Relaxed structures: NiGe

A uniaxial stress strained NiGe along [010]. Positive strain is tensile. The atoms and the rest of the lattice relaxed, so that the only stress is the imposed one.

NiGe (Pnma), relaxed in rev-vdW-DF2 (VASP):
{"group": "Pnma", "cell": {"a": 5.364, "b": 3.466, "c": 5.811}, "sites": [["Ge", "4c", 0.1912, 0.25, 0.4123], ["Ni", "4c", 0.006, 0.25, 0.8088]]}

NiGe (Pnma), relaxed in SOGGA11 (VASP):
{"group": "Pnma", "cell": {"a": 5.454, "b": 3.52, "c": 6.007}, "sites": [["Ge", "4c", 0.1912, 0.25, 0.4158], ["Ni", "4c", 0.0045, 0.25, 0.8056]]}

NiGe (Pnma), -3% uniaxial strain along [010], relaxed in r2SCAN (our DFT code):
{"group": "Pnma", "cell": {"a": 5.378, "b": 3.361, "c": 5.852}, "sites": [["Ge", "4c", 0.1906, 0.25, 0.4183], ["Ni", "4c", 0.0044, 0.25, 0.8083]]}

NiGe (Pnma), -3% uniaxial strain along [010], relaxed in PBEsol (our DFT code):
{"group": "Pnma", "cell": {"a": 5.387, "b": 3.359, "c": 5.771}, "sites": [["Ge", "4c", 0.1891, 0.25, 0.4156], ["Ni", "4c", 0.0063, 0.25, 0.8117]]}

NiGe (Pnma), -3% uniaxial strain along [010], relaxed in r2SCAN+rVV10 (our DFT code):
{"group": "Pnma", "cell": {"a": 5.368, "b": 3.351, "c": 5.819}, "sites": [["Ge", "4c", 0.1898, 0.25, 0.4179], ["Ni", "4c", 0.0049, 0.25, 0.8093]]}

NiGe (Pnma), -1.5% uniaxial strain along [010], relaxed in r2SCAN (our DFT code):
{"group": "Pnma", "cell": {"a": 5.331, "b": 3.413, "c": 5.832}, "sites": [["Ge", "4c", 0.1908, 0.25, 0.4158], ["Ni", "4c", 0.0047, 0.25, 0.8074]]}

NiGe (Pnma), -1.5% uniaxial strain along [010], relaxed in PBEsol (our DFT code):
{"group": "Pnma", "cell": {"a": 5.341, "b": 3.411, "c": 5.746}, "sites": [["Ge", "4c", 0.1889, 0.25, 0.4129], ["Ni", "4c", 0.0068, 0.25, 0.8112]]}

NiGe (Pnma), -1.5% uniaxial strain along [010], relaxed in r2SCAN+rVV10 (our DFT code):
{"group": "Pnma", "cell": {"a": 5.321, "b": 3.403, "c": 5.797}, "sites": [["Ge", "4c", 0.1899, 0.25, 0.4154], ["Ni", "4c", 0.0053, 0.25, 0.8086]]}

NiGe (Pnma), +1.5% uniaxial strain along [010], relaxed in r2SCAN (our DFT code):
{"group": "Pnma", "cell": {"a": 5.25, "b": 3.517, "c": 5.779}, "sites": [["Ge", "4c", 0.1908, 0.25, 0.4107], ["Ni", "4c", 0.0055, 0.25, 0.8063]]}

NiGe (Pnma), +1.5% uniaxial strain along [010], relaxed in PBEsol (our DFT code):
{"group": "Pnma", "cell": {"a": 5.249, "b": 3.515, "c": 5.696}, "sites": [["Ge", "4c", 0.1884, 0.25, 0.4073], ["Ni", "4c", 0.0078, 0.25, 0.8104]]}

NiGe (Pnma), +1.5% uniaxial strain along [010], relaxed in r2SCAN+rVV10 (our DFT code):
{"group": "Pnma", "cell": {"a": 5.238, "b": 3.506, "c": 5.745}, "sites": [["Ge", "4c", 0.1898, 0.25, 0.4101], ["Ni", "4c", 0.0061, 0.25, 0.8075]]}

NiGe (Pnma), +3% uniaxial strain along [010], relaxed in r2SCAN (our DFT code):
{"group": "Pnma", "cell": {"a": 5.225, "b": 3.569, "c": 5.746}, "sites": [["Ge", "4c", 0.1908, 0.25, 0.408], ["Ni", "4c", 0.0059, 0.25, 0.8061]]}

NiGe (Pnma), +3% uniaxial strain along [010], relaxed in PBEsol (our DFT code):
{"group": "Pnma", "cell": {"a": 5.22, "b": 3.567, "c": 5.662}, "sites": [["Ge", "4c", 0.1883, 0.25, 0.4044], ["Ni", "4c", 0.0083, 0.25, 0.8101]]}

NiGe (Pnma), +3% uniaxial strain along [010], relaxed in rev-vdW-DF2 (VASP):
{"group": "Pnma", "cell": {"a": 5.282, "b": 3.57, "c": 5.755}, "sites": [["Ge", "4c", 0.1908, 0.25, 0.4068], ["Ni", "4c", 0.007, 0.25, 0.808]]}

NiGe (Pnma), +3% uniaxial strain along [010], relaxed in SOGGA11 (VASP):
{"group": "Pnma", "cell": {"a": 5.383, "b": 3.625, "c": 5.945}, "sites": [["Ge", "4c", 0.1913, 0.25, 0.4111], ["Ni", "4c", 0.0056, 0.25, 0.8047]]}

NiGe (Pnma), +3% uniaxial strain along [010], relaxed in r2SCAN+rVV10 (our DFT code):
{"group": "Pnma", "cell": {"a": 5.211, "b": 3.558, "c": 5.714}, "sites": [["Ge", "4c", 0.1898, 0.25, 0.4075], ["Ni", "4c", 0.0065, 0.25, 0.8072]]}

NiGe (Pnma), +3% uniaxial strain along [010], relaxed in HSE06 (our DFT code):
{"group": "Pnma", "cell": {"a": 5.3, "b": 3.519, "c": 5.694}, "sites": [["Ge", "4c", 0.1897, 0.25, 0.4079], ["Ni", "4c", 0.0063, 0.25, 0.8095]]}

NiGe (Pnma), +3% uniaxial strain along [010], other dimensions held, relaxed in r2SCAN (our DFT code):
{"group": "Pnma", "cell": {"a": 5.283, "b": 3.569, "c": 5.81}, "sites": [["Ge", "4c", 0.1927, 0.25, 0.4098], ["Ni", "4c", 0.0045, 0.25, 0.8047]]}

NiGe (Pnma), +3% uniaxial strain along [010], other dimensions held, relaxed in PBEsol (our DFT code):
{"group": "Pnma", "cell": {"a": 5.29, "b": 3.567, "c": 5.723}, "sites": [["Ge", "4c", 0.19, 0.25, 0.4062], ["Ni", "4c", 0.0069, 0.25, 0.8091]]}

NiGe (Pnma), +3% uniaxial strain along [010], other dimensions held, relaxed in r2SCAN+rVV10 (our DFT code):
{"group": "Pnma", "cell": {"a": 5.274, "b": 3.558, "c": 5.774}, "sites": [["Ge", "4c", 0.1915, 0.25, 0.4092], ["Ni", "4c", 0.0052, 0.25, 0.806]]}
